Crystal record: Tl2PbI4 (C2/m)

Tl2PbI4 was modelled from Rb2PbI4 (C2/m) by replacing Rb by Tl.

How was it computed?
Structure relaxed by HSE06 in our DFT code. Also run on that structure: r2SCAN+SOC (our DFT code). Relaxed separately: r2SCAN (our DFT code) and the machine-learned potential MACE-MPA-0.

Computing times, on virtual CPUs of a shared AMD EPYC server
Method | k-points | One run
HSE06 (our DFT code) | 4×4×4 | 41 s on 4 CPUs
r2SCAN (our DFT code) | 6×6×6 | 2 min on 1 CPU
r2SCAN+SOC (our DFT code) | 6×6×6 | 2 min on 4 CPUs
MN12-SX (VASP) | 3×3×3 | not given
MACE-MPA-0 | n/a | under 1 s on 1 CPU
One run is the wall time to compute the 7-atom cell from scratch, at fixed geometry with those k-points, plus any analysis of its bands, orbitals and charges, which differs between methods. Semilocal runs correct the energies, forces and stresses of HSE06 (our DFT code) for a coarse k-mesh, and a single run's time leaves them out.

The formation energy's elemental references include the I2 molecule. The HSE06 k-mesh is coarse, which can put its gap about 0.05 eV off.

What does the calculation predict?
Property | Method and value
Band gap (eV) | HSE06 gives 2.67, r2SCAN gives 2.31, r2SCAN+SOC gives 1.79
Formation energy (eV/atom) | HSE06 gives −0.799, r2SCAN gives −0.889, MACE-MPA-0 gives −0.804
Volume per atom (Å³) | HSE06 gives 45.06, r2SCAN gives 43.53, MACE-MPA-0 gives 45.82
Bulk modulus (GPa) | MACE-MPA-0 gives 9
Harmonic-mean electron mass (m_e) | r2SCAN gives 0.269, r2SCAN+SOC gives 0.302
Harmonic-mean hole mass (m_e) | r2SCAN gives 0.46, r2SCAN+SOC gives 0.48

In HSE06 the gap is direct. OFR2 in the program VASP has no result, as it failed a test of convergence.

What is known of its stability?
At 0 K, HSE06 finds no imaginary vibration at the zone centre.

Where are the atoms?
data_Tl2PbI4
_symmetry_space_group_name_H-M 'C2/m'
_symmetry_Int_Tables_number 12
_cell_length_a 15.856
_cell_length_b 4.641
_cell_length_c 10.052
_cell_angle_alpha 90
_cell_angle_beta 121.47
_cell_angle_gamma 90
loop_
_atom_site_label
_atom_site_fract_x
_atom_site_fract_y
_atom_site_fract_z
Tl1 0.3714 0 0.3035
I1 0.0506 0 0.3537
I2 0.6639 0 0.0793
Pb1 0 0 0

Pb has 6 I at 3.21 to 3.26 Å.